Relaxed structures: TmFe2Ge2

Superlattices of TmFe2Ge2 and TmFe2Si2 were built with (001) interfaces. Each has n planes of Ge and then n of Si, and n was varied. Each stands free: its atoms and lattice relaxed, so the two kinds of layer share one in-plane lattice. The two pure crystals are given unstrained, in the same structure.

TmFe2Ge2 (I4/mmm), spin-polarized, relaxed in PBE (VASP):
{"group": "I4/mmm", "cell": {"a": 3.922, "c": 10.555}, "sites": [["Fe", "4d", 0, 0.5, 0.25], ["Ge", "4e", 0, 0, 0.3758], ["Tm", "2a", 0, 0, 0]]}
